Relaxed structures: Sr2ZrTiO6

One point defect at a time was put into Sr2ZrTiO6: O vacancy (6-fold site); Ti-on-Sr antisite. The perfect cell has 30 atoms. Its lattice was held, and the atoms relaxed.

A neutral O vacancy (6-fold site) in Sr2ZrTiO6 (I4/m), 30-atom cell, spin-polarized, relaxed in PBE (GPAW):
29
Lattice="0 5.6832 0 5.6832 0 0 2.8416 2.8416 -12.2278" pbc="T T T"
Zr 5.683 5.683 -12.185
O 2.842 2.842 -10.236
Sr 5.683 2.842 -10.193
Sr 2.842 5.683 -10.193
O 5.683 5.683 -10.115
Zr 2.842 2.842 -8.234
O 6.871 4.078 -8.101
O 4.078 4.495 -8.101
Ti 5.683 5.683 -8.116
O 7.289 6.871 -8.101
O 4.495 7.289 -8.101
O 5.683 5.683 -6.162
Sr 5.683 2.842 -6.124
Sr 2.842 5.683 -6.124
O 4.002 1.26 -4.133
O 1.26 1.681 -4.133
O 4.423 4.002 -4.133
O 1.681 4.423 -4.133
Zr 5.683 5.683 -4.108
Ti 2.842 2.842 -3.983
O 2.842 2.842 -2.075
Sr 5.683 2.842 -2.026
Sr 2.842 5.683 -2.026
O 5.683 5.683 -2.016
O 1.626 1.143 -0.002
O 4.54 1.626 -0.002
O 1.143 4.057 -0.002
O 4.057 4.54 -0.002
Ti 5.683 5.683 -0.042

A neutral Ti-on-Sr antisite in Sr2ZrTiO6 (I4/m), 30-atom cell, spin-polarized, relaxed in PBE (GPAW):
30
Lattice="0 5.6832 0 5.6832 0 0 2.8416 2.8416 -12.2278" pbc="T T T"
Zr 5.639 5.865 -12.21
O 7.29 4.55 -12.033
O 6.645 7.618 -11.821
Ti 6.487 3.489 -10.414
O 2.814 2.956 -10.219
O 5.479 5.301 -10.153
Sr 3.004 5.764 -10.139
O 6.715 3.835 -8.374
O 7.263 6.67 -8.27
Ti 5.712 5.616 -8.156
Zr 2.871 2.785 -8.138
O 4.399 7.078 -8.053
O 4.037 4.383 -7.869
Sr 5.649 2.816 -6.176
O 5.9 5.629 -6.153
Sr 2.841 5.678 -6.073
O 2.549 2.741 -6.048
O 4.351 4.052 -4.286
O 4.064 1.304 -4.164
Ti 2.818 2.854 -4.088
Zr 5.667 5.666 -4.075
O 1.593 4.361 -3.909
O 1.312 1.571 -3.811
Sr 5.664 2.861 -2.077
Sr 2.829 5.78 -2.073
O 3.067 2.979 -2.015
O 5.377 5.585 -1.962
O 1.482 1.278 -0.239
O 1.011 4.076 -0.052
Ti 0.043 0.084 -0.025
